Crystal record: Sr4Al3GaSi4H4 (P3m1)

Sr4Al3GaSi4H4 was modelled from SrAlSiH (P3m1) by replacing 25% of the Al by Ga in an ordered pattern.

The geometry is from r2SCAN (our DFT code, 500 eV cutoff) under symmetry constraints. Single-point runs followed with the hybrid HSE06@PBE (GPAW). Values from PBEsol (VASP) follow a separate relaxation.

Computing times, on virtual CPUs of a shared Intel Xeon (Granite Rapids) server
Method | k-points | One run
r2SCAN (our DFT code) | 5×4×4 | not given
r2SCAN (GPAW) | 5×4×4 | 9.6 min on 2 CPUs
PBEsol (VASP) | 5×4×4 | not given
HSE06@PBE (GPAW) | 3×2×2 | 2.1 min on 2 CPUs
One run is the wall time to compute the 16-atom cell from scratch, at fixed geometry with those k-points, plus any analysis of its bands, orbitals and charges, which differs between methods.

The HSE06@PBE k-mesh misses a band edge, which was reached by a step of 0.29 eV along the r2SCAN bands.

Property | r2SCAN | HSE06@PBE | PBEsol
Band gap (eV) | 0.65 | 0.94 | 0.21
Formation energy (eV/atom) | −0.523 | n/a | −0.469
Volume per atom (Å³) | 19.04 | n/a | 18.34
Harmonic-mean electron mass (m_e) | 0.262 | n/a | n/a
Harmonic-mean hole mass (m_e) | 0.94 | n/a | n/a

In r2SCAN the gap is indirect; the valence edge is mainly Si p and H s.

At 0 K, the machine-learned potential PET-OMat-S finds no imaginary vibration in a supercell of 32 atoms.

The crystal is trigonal (P3m1). Its primitive cell in POSCAR format:
Sr4Al3GaSi4H4
1.0
0 0 4.9724
8.4102 0 0
-4.2051 7.2835 0
H Ga Al Si Sr
4 1 3 4 4
Direct
0.109 0.3333 0.1667
0.109 0.334 0.667
0.109 0.833 0.166
0.109 0.833 0.667
0.4593 0.3333 0.1667
0.458 0.3339 0.667
0.458 0.833 0.1661
0.458 0.833 0.667
0.5541 0.167 0.333
0.5541 0.167 0.834
0.5541 0.666 0.333
0.5553 0.6667 0.8333
0.0015 0.0012 0.0006
0.0007 0 0.5
0.0015 0.4994 0.0006
0.0015 0.4994 0.4988